Crystal record: AuSn2Bi (R-3m)

AuSn2Bi was built from AgSn2Bi (P21/m) by replacing Ag by Au, then relaxing it anew from a structure of space group R-3m.

VASP relaxed the cell in PBEsol, with PBE PAW potentials (Sn_d, Au, Bi_d), a 450 eV cutoff, Gaussian smearing of 0.1 eV. A copy was also relaxed with the machine-learned potential PET-OMat-S, r2SCAN (VASP) and TM (VASP).

Computing times, on virtual CPUs of a shared Intel Xeon server
Method | k-points | One run
PBEsol (VASP) | 12×12×12 | 2.5 min on 1 CPU
r2SCAN (VASP) | 12×12×12 | 4.5 min on 2 CPUs
TM (VASP) | 12×12×12 | 3.4 min on 2 CPUs
PET-OMat-S | n/a | under 1 s on 1 CPU
One run is the wall time to compute the 4-atom cell from scratch, at fixed geometry with those k-points, plus any analysis of its bands, orbitals and charges, which differs between methods.

A machine-learned potential finds that this structure, once disturbed, distorts and gains at least 90 meV per atom. The Fermi velocity is from interpolated bands, which at times puts it 10 to 20% too low. TM is Tao and Mo's meta-GGA, which comes from an expansion of the density matrix. The density of states is a broadened average over interpolated bands, and can be 20% or more from the value at the Fermi level itself.

{"space_group": "R-3m (No. 166, hexagonal axes)", "abc_angstrom": [3.525, 3.525, 30.233], "angles": [90, 90, 120], "sites": [["Au", "3a", 0, 0, 0], ["Sn", "6c", 0, 0, 0.3969], ["Bi", "3b", 0, 0, 0.5]]}

At 0 K, PET-OMat-S finds almost no stiffness against one strain. In PBEsol another structure, of space group P21/m, lies 86 meV/atom lower.

Method | Formation energy (eV/atom) | Volume per atom (Å³) | Density of states at E_F (states/eV per atom) | Mean Fermi velocity (10⁵ m/s)
PBEsol | 0.005 | 27.11 | 0.49 | 8.9
PET-OMat-S | 0.035 | 28.63 | n/a | n/a
r2SCAN | 0.100 | 28.49 | 0.43 | 10.1
TM | −0.017 | 25.62 | 0.57 | 9.1

It has no band gap in PBEsol, and the states at the Fermi level are mainly Sn p and Bi p. Local-orbital BLYP in the program SIESTA disagrees on the volume per atom, giving 31.87 Å³.